Relaxed structures: IrWO5

Biaxial strain was applied to IrWO5 in the (001) plane. Positive strain is tensile. Indices refer to the conventional cell of the ordered crystal (Amm2). The atoms and the rest of the lattice relaxed, so that the only stress is the imposed one.

IrWO5 (Amm2), relaxed in rSCAN (VASP):
{"group": "Amm2", "cell": {"a": 3.776, "b": 3.925, "c": 12.382}, "sites": [["Ir", "2a", 0, 0, 0.8483], ["O", "2a", 0, 0, 0.0056], ["O", "2a", 0, 0, 0.3146], ["O", "2a", 0, 0, 0.6798], ["O", "2b", 0.5, 0, 0.1554], ["O", "2b", 0.5, 0, 0.8465], ["W", "2a", 0, 0, 0.1497]]}

IrWO5 (Amm2), -1.6% biaxial strain in the (001) plane, relaxed in r2SCAN (VASP):
{"group": "Amm2", "cell": {"a": 3.72, "b": 3.867, "c": 12.479}, "sites": [["Ir", "2a", 0, 0, 0.8489], ["O", "2a", 0, 0, 0.0053], ["O", "2a", 0, 0, 0.314], ["O", "2a", 0, 0, 0.6814], ["O", "2b", 0.5, 0, 0.1553], ["O", "2b", 0.5, 0, 0.8465], ["W", "2a", 0, 0, 0.1486]]}

IrWO5 (Amm2), -1.6% biaxial strain in the (001) plane, relaxed in PBEsol (VASP):
{"group": "Amm2", "cell": {"a": 3.714, "b": 3.857, "c": 12.435}, "sites": [["Ir", "2a", 0, 0, 0.8493], ["O", "2a", 0, 0, 0.0046], ["O", "2a", 0, 0, 0.3145], ["O", "2a", 0, 0, 0.6821], ["O", "2b", 0.5, 0, 0.1547], ["O", "2b", 0.5, 0, 0.8458], ["W", "2a", 0, 0, 0.149]]}

IrWO5 (Amm2), -1.6% biaxial strain in the (001) plane, relaxed in rSCAN (VASP):
{"group": "Amm2", "cell": {"a": 3.718, "b": 3.86, "c": 12.467}, "sites": [["Ir", "2a", 0, 0, 0.849], ["O", "2a", 0, 0, 0.0052], ["O", "2a", 0, 0, 0.314], ["O", "2a", 0, 0, 0.6814], ["O", "2b", 0.5, 0, 0.1552], ["O", "2b", 0.5, 0, 0.8466], ["W", "2a", 0, 0, 0.1485]]}

IrWO5 (Amm2), -0.8% biaxial strain in the (001) plane, relaxed in r2SCAN (VASP):
{"group": "Amm2", "cell": {"a": 3.75, "b": 3.899, "c": 12.436}, "sites": [["Ir", "2a", 0, 0, 0.8486], ["O", "2a", 0, 0, 0.0055], ["O", "2a", 0, 0, 0.3143], ["O", "2a", 0, 0, 0.6805], ["O", "2b", 0.5, 0, 0.1553], ["O", "2b", 0.5, 0, 0.8465], ["W", "2a", 0, 0, 0.1492]]}

IrWO5 (Amm2), -0.8% biaxial strain in the (001) plane, relaxed in PBEsol (VASP):
{"group": "Amm2", "cell": {"a": 3.744, "b": 3.888, "c": 12.392}, "sites": [["Ir", "2a", 0, 0, 0.849], ["O", "2a", 0, 0, 0.0048], ["O", "2a", 0, 0, 0.3149], ["O", "2a", 0, 0, 0.6812], ["O", "2b", 0.5, 0, 0.1548], ["O", "2b", 0.5, 0, 0.8457], ["W", "2a", 0, 0, 0.1496]]}

IrWO5 (Amm2), -0.8% biaxial strain in the (001) plane, relaxed in rSCAN (VASP):
{"group": "Amm2", "cell": {"a": 3.748, "b": 3.892, "c": 12.424}, "sites": [["Ir", "2a", 0, 0, 0.8487], ["O", "2a", 0, 0, 0.0054], ["O", "2a", 0, 0, 0.3143], ["O", "2a", 0, 0, 0.6806], ["O", "2b", 0.5, 0, 0.1552], ["O", "2b", 0.5, 0, 0.8466], ["W", "2a", 0, 0, 0.1492]]}

IrWO5 (Amm2), +0.8% biaxial strain in the (001) plane, relaxed in r2SCAN (VASP):
{"group": "Amm2", "cell": {"a": 3.81, "b": 3.962, "c": 12.357}, "sites": [["Ir", "2a", 0, 0, 0.848], ["O", "2a", 0, 0, 0.0058], ["O", "2a", 0, 0, 0.3149], ["O", "2a", 0, 0, 0.6791], ["O", "2b", 0.5, 0, 0.1556], ["O", "2b", 0.5, 0, 0.8462], ["W", "2a", 0, 0, 0.1503]]}

IrWO5 (Amm2), +0.8% biaxial strain in the (001) plane, relaxed in PBEsol (VASP):
{"group": "Amm2", "cell": {"a": 3.805, "b": 3.951, "c": 12.31}, "sites": [["Ir", "2a", 0, 0, 0.8483], ["O", "2a", 0, 0, 0.005], ["O", "2a", 0, 0, 0.3155], ["O", "2a", 0, 0, 0.6796], ["O", "2b", 0.5, 0, 0.1552], ["O", "2b", 0.5, 0, 0.8458], ["W", "2a", 0, 0, 0.1507]]}

IrWO5 (Amm2), +0.8% biaxial strain in the (001) plane, relaxed in rSCAN (VASP):
{"group": "Amm2", "cell": {"a": 3.808, "b": 3.954, "c": 12.346}, "sites": [["Ir", "2a", 0, 0, 0.848], ["O", "2a", 0, 0, 0.0057], ["O", "2a", 0, 0, 0.3149], ["O", "2a", 0, 0, 0.6792], ["O", "2b", 0.5, 0, 0.1555], ["O", "2b", 0.5, 0, 0.8465], ["W", "2a", 0, 0, 0.1502]]}

IrWO5 (Amm2), +1.6% biaxial strain in the (001) plane, relaxed in r2SCAN (VASP):
{"group": "Amm2", "cell": {"a": 3.841, "b": 3.993, "c": 12.322}, "sites": [["Ir", "2a", 0, 0, 0.8477], ["O", "2a", 0, 0, 0.0059], ["O", "2a", 0, 0, 0.3151], ["O", "2a", 0, 0, 0.6786], ["O", "2b", 0.5, 0, 0.1557], ["O", "2b", 0.5, 0, 0.8462], ["W", "2a", 0, 0, 0.1508]]}

IrWO5 (Amm2), +1.6% biaxial strain in the (001) plane, relaxed in PBEsol (VASP):
{"group": "Amm2", "cell": {"a": 3.835, "b": 3.982, "c": 12.272}, "sites": [["Ir", "2a", 0, 0, 0.8479], ["O", "2a", 0, 0, 0.0051], ["O", "2a", 0, 0, 0.3158], ["O", "2a", 0, 0, 0.6789], ["O", "2b", 0.5, 0, 0.1554], ["O", "2b", 0.5, 0, 0.8457], ["W", "2a", 0, 0, 0.1512]]}

IrWO5 (Amm2), +1.6% biaxial strain in the (001) plane, relaxed in rSCAN (VASP):
{"group": "Amm2", "cell": {"a": 3.839, "b": 3.986, "c": 12.311}, "sites": [["Ir", "2a", 0, 0, 0.8477], ["O", "2a", 0, 0, 0.0058], ["O", "2a", 0, 0, 0.3152], ["O", "2a", 0, 0, 0.6786], ["O", "2b", 0.5, 0, 0.1556], ["O", "2b", 0.5, 0, 0.8464], ["W", "2a", 0, 0, 0.1507]]}

IrWO5 (Amm2), +1.6% biaxial strain in the (001) plane, other dimensions held, relaxed in r2SCAN (VASP):
{"group": "Amm2", "cell": {"a": 3.841, "b": 3.993, "c": 12.397}, "sites": [["Ir", "2a", 0, 0, 0.8477], ["O", "2a", 0, 0, 0.0061], ["O", "2a", 0, 0, 0.3143], ["O", "2a", 0, 0, 0.6794], ["O", "2b", 0.5, 0, 0.1552], ["O", "2b", 0.5, 0, 0.8468], ["W", "2a", 0, 0, 0.1504]]}

IrWO5 (Amm2), +1.6% biaxial strain in the (001) plane, other dimensions held, relaxed in PBEsol (VASP):
{"group": "Amm2", "cell": {"a": 3.835, "b": 3.982, "c": 12.356}, "sites": [["Ir", "2a", 0, 0, 0.8481], ["O", "2a", 0, 0, 0.0052], ["O", "2a", 0, 0, 0.3149], ["O", "2a", 0, 0, 0.68], ["O", "2b", 0.5, 0, 0.1548], ["O", "2b", 0.5, 0, 0.8462], ["W", "2a", 0, 0, 0.1508]]}

IrWO5 (Amm2), +1.6% biaxial strain in the (001) plane, other dimensions held, relaxed in rSCAN (VASP):
{"group": "Amm2", "cell": {"a": 3.839, "b": 3.986, "c": 12.376}, "sites": [["Ir", "2a", 0, 0, 0.8478], ["O", "2a", 0, 0, 0.006], ["O", "2a", 0, 0, 0.3145], ["O", "2a", 0, 0, 0.6794], ["O", "2b", 0.5, 0, 0.1552], ["O", "2b", 0.5, 0, 0.8468], ["W", "2a", 0, 0, 0.1504]]}
